Tetragonal IrCoNiSi6 from first principles

This crystal was derived from RuCoNiSi6 (I4mm; itself made from CoSi2 by substitution) by replacing Ru by Ir.

Method
Structure relaxed by PBE in the program VASP. Relaxed separately: the machine-learned potential MACE-MPA-0.

Computing times, on virtual CPUs of a shared server
Method | k-points | One run
PBE (VASP) | 8×8×8 | 3.6 min on 1 CPU
MACE-MPA-0 | n/a | under 1 s on 1 CPU
One run is the wall time to compute the 9-atom cell from scratch, at fixed geometry with those k-points, plus any analysis of its bands, orbitals and charges, which differs between methods.

The density of states is a broadened average over interpolated bands, and can be 20% or more from the value at the Fermi level itself. The properties listed below are for a state with no moment on Co or Ni.

Structure
The crystal is tetragonal (I4mm). Its primitive cell in POSCAR format:
IrCoNiSi6
1.0
0 -3.8656 0
-3.8656 0 0
1.9328 -1.9328 -8.3769
Si Co Ni Ir
6 1 1 1
Direct
0.7429 0.7571 0.5141
0.9254 0.5746 0.1492
0.0816 0.4184 0.8367
0.2429 0.2571 0.5141
0.4254 0.0746 0.1492
0.5816 0.9184 0.8367
0.0055 0.9945 0.9891
0.6621 0.3379 0.6759
0.3326 0.6674 0.3349

Properties
Property | Method and value
Formation energy (eV/atom) | PBE gives −0.452, MACE-MPA-0 gives −0.462
Volume per atom (Å³) | PBE gives 13.91, MACE-MPA-0 gives 13.97
Bulk modulus (GPa) | MACE-MPA-0 gives 176
Density of states at E_F (states/eV per atom) | PBE gives 0.29

It has no band gap in PBE.

Stability
At 0 K, MACE-MPA-0 finds no imaginary vibration in a supercell of 36 atoms.